Relaxed structures: Ge11Si5

The amount of Sb in Ge11Si5 was varied, by putting it in place of one Ge atom (site 2 of 11) in cells of 32 and 16 atoms. In each cell the atoms and the lattice relaxed.

Ge11Si5 (Cm), relaxed in r2SCAN:
{"group": "Cm", "cell": {"a": 25.932, "b": 3.958, "c": 6.85, "beta": 95.02}, "sites": [["Ge", "2a", 0.0005, 0.5, 0.5001], ["Ge", "2a", 0.0944, 0, 0.0315], ["Ge", "2a", 0.0953, 0.5, 0.5318], ["Ge", "2a", 0.1273, 0.5, 0.8768], ["Ge", "2a", 0.1276, 0, 0.3749], ["Ge", "2a", 0.25, 0, 0.7501], ["Ge", "2a", 0.3723, 0, 0.1249], ["Ge", "2a", 0.3727, 0.5, 0.6234], ["Ge", "2a", 0.4675, 0, 0.1566], ["Ge", "2a", 0.4678, 0.5, 0.6551], ["Ge", "2a", 0.4996, 0.5, 0.9999], ["Si", "2a", 0.2201, 0.5, 0.9106], ["Si", "2a", 0.2206, 0, 0.4029], ["Si", "2a", 0.25, 0.5, 0.2499], ["Si", "2a", 0.3414, 0.5, 0.2803], ["Si", "2a", 0.3429, 0, 0.781]]}

Ge11Si5 (Cm), relaxed in PBEsol:
{"group": "Cm", "cell": {"a": 25.91, "b": 3.956, "c": 6.845, "beta": 95.01}, "sites": [["Ge", "2a", 0.0006, 0.5, 0.5002], ["Ge", "2a", 0.0944, 0, 0.0315], ["Ge", "2a", 0.0955, 0.5, 0.5318], ["Ge", "2a", 0.1274, 0.5, 0.877], ["Ge", "2a", 0.1278, 0, 0.3748], ["Ge", "2a", 0.2499, 0, 0.7501], ["Ge", "2a", 0.3722, 0, 0.125], ["Ge", "2a", 0.3726, 0.5, 0.6233], ["Ge", "2a", 0.4673, 0, 0.1567], ["Ge", "2a", 0.4677, 0.5, 0.6549], ["Ge", "2a", 0.4995, 0.5, 0.9998], ["Si", "2a", 0.2203, 0.5, 0.9108], ["Si", "2a", 0.2207, 0, 0.4027], ["Si", "2a", 0.25, 0.5, 0.25], ["Si", "2a", 0.3413, 0.5, 0.2803], ["Si", "2a", 0.3428, 0, 0.781]]}

Ge11Si5 (Cm), relaxed in HSE06:
{"group": "Cm", "cell": {"a": 25.964, "b": 3.965, "c": 6.857, "beta": 95.0}, "sites": [["Ge", "2a", 0.0005, 0.5, 0.5002], ["Ge", "2a", 0.0944, 0, 0.0315], ["Ge", "2a", 0.0955, 0.5, 0.5317], ["Ge", "2a", 0.1273, 0.5, 0.877], ["Ge", "2a", 0.1277, 0, 0.375], ["Ge", "2a", 0.25, 0, 0.7502], ["Ge", "2a", 0.3722, 0, 0.125], ["Ge", "2a", 0.3726, 0.5, 0.6233], ["Ge", "2a", 0.4674, 0, 0.1565], ["Ge", "2a", 0.4678, 0.5, 0.6549], ["Ge", "2a", 0.4995, 0.5, 0.9999], ["Si", "2a", 0.2202, 0.5, 0.9108], ["Si", "2a", 0.2207, 0, 0.4027], ["Si", "2a", 0.25, 0.5, 0.25], ["Si", "2a", 0.3413, 0.5, 0.2802], ["Si", "2a", 0.3428, 0, 0.7809]]}

Sb substituting for Ge (site 2 of 11) in Ge11Si5 (Cm), 4.55% Sb, relaxed in r2SCAN:
32
Lattice="-0.0199 7.9533 -0.0227 0.6133 3.9947 -6.9096 -13.012 -1.9558 0.0394" pbc="T T T"
Ge 0.54 7.85 -6.852
Ge 0.55 4.116 -6.842
Si -5.222 5.997 -6.295
Si -5.205 9.971 -6.302
Ge -2.835 5.992 -6.064
Ge -2.809 9.967 -6.062
Si -8.441 4.01 -5.377
Si -8.435 7.989 -5.352
Ge -6.045 4.006 -5.167
Ge -6.041 7.988 -5.167
Ge -11.752 2.014 -4.481
Ge -11.762 6.029 -4.49
Ge -9.295 2.032 -4.284
Ge -9.302 5.993 -4.293
Ge -2.17 2.007 -3.672
Ge -2.219 5.98 -3.698
Ge 0.229 5.976 -3.614
Ge 0.272 2.002 -3.454
Si -5.522 3.994 -2.773
Si -5.51 7.973 -2.78
Ge -3.115 3.986 -2.595
Ge -3.109 7.976 -2.604
Si -8.681 1.983 -1.939
Si -8.688 6.016 -1.946
Si -6.337 2.003 -1.712
Si -6.341 5.99 -1.718
Ge -12.042 0.033 -1.065
Sb -12.061 4.009 -1.059
Ge -9.582 0.025 -0.826
Ge -9.419 3.999 -0.827
Ge -2.493 0.015 -0.21
Ge -2.507 3.978 -0.226

Sb substituting for Ge (site 2 of 11) in Ge11Si5 (Cm), 4.55% Sb, relaxed in PBEsol:
32
Lattice="-0.0062 7.9709 -0.0062 0.6085 3.9904 -6.8957 -12.9665 -1.9825 0.0175" pbc="T T T"
Ge 0.55 4.113 -6.828
Ge 0.545 7.85 -6.832
Si -5.204 5.988 -6.288
Si -5.18 9.972 -6.287
Ge -2.82 5.987 -6.053
Ge -2.787 9.971 -6.042
Si -8.407 3.995 -5.374
Si -8.397 7.983 -5.339
Ge -6.015 3.992 -5.163
Ge -6.005 7.983 -5.157
Ge -11.709 1.983 -4.488
Ge -11.712 6.013 -4.49
Ge -9.257 2.012 -4.286
Ge -9.255 5.981 -4.288
Ge -2.173 2.001 -3.668
Ge -2.215 5.982 -3.685
Ge 0.234 5.979 -3.603
Ge 0.268 1.997 -3.448
Si -5.506 3.991 -2.768
Si -5.486 7.977 -2.768
Ge -3.102 3.984 -2.588
Ge -3.088 7.983 -2.589
Si -8.65 1.971 -1.943
Si -8.648 6.015 -1.942
Si -6.31 1.993 -1.717
Si -6.306 5.989 -1.714
Ge -11.996 0.01 -1.086
Sb -12.015 3.994 -1.069
Ge -9.541 0.008 -0.837
Ge -9.374 3.992 -0.83
Ge -2.489 0.01 -0.215
Ge -2.496 3.982 -0.222

Sb substituting for Ge (site 2 of 11) in Ge11Si5 (Cm), 4.55% Sb, relaxed in HSE06:
32
Lattice="0.0056 7.9582 -0.0144 0.6129 3.992 -6.8859 -13.0489 -1.9989 0.0095" pbc="T T T"
Ge 0.555 4.11 -6.822
Ge 0.551 7.849 -6.826
Si -5.229 5.972 -6.284
Si -5.2 9.952 -6.287
Ge -2.838 5.977 -6.049
Ge -2.8 9.958 -6.044
Si -8.455 3.981 -5.373
Si -8.436 7.964 -5.345
Ge -6.059 3.982 -5.162
Ge -6.042 7.966 -5.159
Ge -11.778 1.967 -4.491
Ge -11.777 5.988 -4.495
Ge -9.32 2.002 -4.287
Ge -9.313 5.967 -4.294
Ge -2.178 1.996 -3.665
Ge -2.211 5.971 -3.685
Ge 0.241 5.977 -3.595
Ge 0.268 2.002 -3.445
Si -5.533 3.977 -2.772
Si -5.505 7.957 -2.775
Ge -3.122 3.978 -2.59
Ge -3.102 7.969 -2.596
Si -8.697 1.961 -1.946
Si -8.691 5.994 -1.95
Si -6.353 1.983 -1.722
Si -6.343 5.974 -1.725
Ge -12.069 -0.011 -1.093
Sb -12.073 3.963 -1.079
Ge -9.608 0 -0.845
Ge -9.431 3.979 -0.841
Ge -2.492 0.002 -0.217
Ge -2.498 3.967 -0.225

Sb substituting for Ge (site 2 of 11) in Ge11Si5 (Cm), 9.09% Sb, relaxed in r2SCAN:
16
Lattice="-0.0006 4.0197 -0.0018 -0.6078 -0.0029 6.8667 13.1735 -2.0118 0.0102" pbc="T T T"
Ge 13.009 2.01 0.14
Si 7.264 -0.003 0.617
Ge 9.657 -0.003 0.852
Si 4.049 2.006 1.538
Ge 6.447 2.008 1.732
Ge 0.683 0 2.411
Ge 3.165 -0.004 2.569
Ge 10.318 -0.001 3.21
Ge 12.777 -0.002 3.296
Si 7.011 2.007 4.115
Ge 9.419 2.008 4.283
Si 3.838 -0.003 4.91
Si 6.186 -0.002 5.143
Sb 0.396 2.009 5.79
Ge 3.073 2.007 6.018
Ge 9.966 2.004 6.665

Sb substituting for Ge (site 2 of 11) in Ge11Si5 (Cm), 9.09% Sb, relaxed in PBEsol:
16
Lattice="-0.0023 4.0204 0.0004 -0.5988 0.001 6.8567 13.1307 -2.0177 0.0226" pbc="T T T"
Ge 12.973 2.006 0.158
Si 7.234 -0.005 0.623
Ge 9.626 -0.006 0.854
Si 4.036 2.005 1.55
Ge 6.432 2.006 1.739
Ge 0.695 0 2.415
Ge 3.165 -0.006 2.575
Ge 10.279 -0.003 3.21
Ge 12.734 -0.008 3.297
Si 6.98 2.008 4.122
Ge 9.385 2.006 4.284
Si 3.826 -0.003 4.91
Si 6.169 -0.002 5.144
Sb 0.406 2.015 5.775
Ge 3.07 2.006 6.02
Ge 9.942 2.005 6.661
